Crystal record: K2YbCl4 (I4/mmm)

K2YbCl4 was modelled from Cs2YbCl4 (I4/mmm) by replacing Cs by K.

Our DFT code relaxed the cell in r2SCAN, with our DFT code's soft PAW datasets, plane waves to 500 eV, Gaussian smearing of 0.1 eV. A copy was also relaxed with the hybrid HSE06 (our DFT code) and PBEsol (our DFT code).

Computing times, on virtual CPUs of a shared AMD EPYC server
Method | k-points | One run
r2SCAN (our DFT code) | 7×7×7 | 68 s on 1 CPU
PBEsol (our DFT code) | 7×7×7 | 43 s on 1 CPU
r2SCAN+SOC (our DFT code) | 7×7×7 | 2.7 min on 2 CPUs
rMS-RPBEl (VASP) | 7×7×7 | not given
HSE06 (our DFT code) | 7×7×7 | 2.4 min on 8 CPUs
One run is the wall time to compute the 7-atom cell from scratch, at fixed geometry with those k-points, plus any analysis of its bands, orbitals and charges, which differs between methods.

A machine-learned potential finds that this structure, once disturbed, distorts and gains at least 15 meV per atom.

The crystal is tetragonal (I4/mmm). Its primitive cell in extended XYZ format, in Å:
7
Lattice="0 -5.307 0 -5.307 0 0 2.6535 -2.6535 -7.9546" pbc="T T T"
Cl 0 -2.654 0
Cl -2.654 0 0
Cl -2.654 -2.654 -5.259
Cl 0 -5.307 -2.696
K -2.654 -2.654 -2.228
K 0 -5.307 -5.726
Yb 0 0 0

Yb has 6 Cl at 2.65 to 2.70 Å.

Property | Method and value
Band gap (eV) | r2SCAN gives 0.53, HSE06 gives 2.52, PBEsol gives 0.30
Formation energy (eV/atom) | r2SCAN gives −2.372, HSE06 gives −2.232, PBEsol gives −2.112
Volume per atom (Å³) | r2SCAN gives 32.01, HSE06 gives 33.41, PBEsol gives 31.16
Harmonic-mean electron mass (m_e) | r2SCAN gives 0.453, HSE06 gives 0.455, PBEsol gives 0.425
Highest TO phonon at Γ (cm⁻¹) | r2SCAN gives 272, PBEsol gives 268

In r2SCAN the gap is direct; the valence edge is mainly Yb f; the conduction edge is mainly K s. rMS-RPBEl typically makes a semiconductor's gap 0.8 eV too narrow. rMS-RPBEl in the program VASP disagrees on the band gap, giving 5.62 eV. AM05 in the program VASP disagrees on the band gap, giving 4.85 eV.

At 0 K, r2SCAN finds it unstable, with imaginary vibration at the zone centre (down to 39i cm⁻¹).